Relaxed structures: Cd16PS11Te4

A second P atom was put on S sites at different distances from the first, in P-doped Cd4S3Te. All runs used one cell of 32 atoms, in which the atoms and the lattice relaxed.

Cd16PS11Te4 (I-4m2), relaxed in r2SCAN:
{"group": "I-4m2", "cell": {"a": 8.505, "c": 24.435}, "sites": [["Cd", "8i", 0, 0.2478, 0.0767], ["Cd", "8i", 0, 0.2478, 0.8072], ["Cd", "8i", 0, 0.2529, 0.5742], ["Cd", "8i", 0, 0.2576, 0.3071], ["P", "2c", 0, 0.5, 0.25], ["S", "2d", 0, 0.5, 0.75], ["S", "4e", 0, 0, 0.2515], ["S", "16j", 0.2473, 0.2523, 0.6325], ["Te", "2a", 0, 0, 0], ["Te", "2b", 0, 0, 0.5], ["Te", "4f", 0, 0.5, 0.0022]]}

Cd16PS11Te4 (I-4m2), relaxed in PBEsol:
{"group": "I-4m2", "cell": {"a": 8.417, "c": 24.239}, "sites": [["Cd", "8i", 0, 0.2476, 0.0767], ["Cd", "8i", 0, 0.2478, 0.8073], ["Cd", "8i", 0, 0.2531, 0.5741], ["Cd", "8i", 0, 0.2572, 0.3072], ["P", "2c", 0, 0.5, 0.25], ["S", "2d", 0, 0.5, 0.75], ["S", "4e", 0, 0, 0.2515], ["S", "16j", 0.2472, 0.2521, 0.6324], ["Te", "2a", 0, 0, 0], ["Te", "2b", 0, 0, 0.5], ["Te", "4f", 0, 0.5, 0.0023]]}

Cd8PS5Te2 (P1), close pair, spin-polarized, relaxed in r2SCAN:
32
Lattice="0.0806 8.5546 -0.0609 -8.4938 -0.0812 -0.0541 4.3643 4.2306 12.1547" pbc="T T T"
Te -6.357 6.342 -0.071
Te -6.37 2.056 -0.047
Te -2.1 6.465 -0.038
Cd -6.279 4.202 1.782
Cd -2.044 4.307 1.76
Cd -6.309 8.486 1.771
Cd -2.151 8.623 1.819
S -4.154 4.26 3.181
S 0.054 4.251 3.189
P -4.259 8.512 3.201
S 0.01 8.497 3.15
Cd -4.149 2.125 4.625
Cd 0.123 2.088 4.639
Cd -4.174 6.424 4.611
Cd 0.095 6.386 4.626
P -6.211 10.494 5.909
S -2.024 2.077 6.05
S -2.029 6.325 6.051
S 2.192 6.32 6.086
Cd 2.298 4.147 7.398
Cd -1.981 8.496 7.393
Cd 2.252 8.521 7.385
Cd -1.974 4.199 7.452
S -4.112 8.445 8.834
S -4.115 4.174 8.879
S 0.151 4.164 8.894
S 0.127 8.447 8.877
Cd -4.099 6.332 10.23
Cd -4.104 10.592 10.202
Cd 0.147 10.591 10.246
Cd 0.135 6.314 10.273
Te 2.265 6.372 12.123

Cd8PS5Te2 (P1), close pair, spin-polarized, relaxed in PBEsol:
32
Lattice="0.0595 8.4283 -0.0506 -8.4343 -0.0596 -0.046 4.3125 4.1719 12.0678" pbc="T T T"
Te -6.33 6.255 -0.068
Te -6.334 2.037 -0.035
Te -2.092 6.367 -0.041
Cd -6.252 4.154 1.785
Cd -2.049 4.248 1.763
Cd -6.266 8.362 1.773
Cd -2.134 8.491 1.798
S 0.006 8.385 3.126
S -4.142 4.197 3.163
S 0.038 4.196 3.168
P -4.217 8.389 3.165
Cd -4.148 2.08 4.601
Cd 0.109 2.067 4.617
Cd -4.161 6.335 4.586
Cd 0.078 6.303 4.601
P -6.202 10.389 5.889
S -2.028 2.057 5.999
S -2.033 6.244 6.007
S 2.162 6.244 6.041
Cd 2.199 8.415 7.349
Cd -1.984 4.146 7.411
Cd 2.242 4.101 7.371
Cd -1.997 8.383 7.358
S -4.109 4.14 8.819
S 0.117 4.12 8.846
S -4.115 8.343 8.773
S 0.094 8.334 8.823
Cd -4.105 10.458 10.146
Cd 0.1 6.236 10.226
Cd -4.091 6.264 10.174
Cd 0.112 10.445 10.201
Te 2.227 6.292 12.032

Cd8PS5Te2 (P-42m), far pair, spin-polarized, relaxed in r2SCAN:
{"group": "P-42m", "cell": {"a": 5.952, "c": 12.489}, "sites": [["Cd", "4n", 0.2447, 0.2447, 0.6131], ["Cd", "4n", 0.2495, 0.2495, 0.1524], ["P", "1c", 0, 0, 0.5], ["S", "1b", 0.5, 0.5, 0.5], ["S", "4m", 0, 0.5, 0.2636], ["Te", "1a", 0, 0, 0], ["Te", "1d", 0.5, 0.5, 0]]}

Cd8PS5Te2 (P-42m), far pair, spin-polarized, relaxed in PBEsol:
{"group": "P-42m", "cell": {"a": 5.898, "c": 12.342}, "sites": [["Cd", "4n", 0.2451, 0.2451, 0.6133], ["Cd", "4n", 0.2494, 0.2494, 0.1519], ["P", "1c", 0, 0, 0.5], ["S", "1b", 0.5, 0.5, 0.5], ["S", "4m", 0, 0.5, 0.2638], ["Te", "1a", 0, 0, 0], ["Te", "1d", 0.5, 0.5, 0]]}
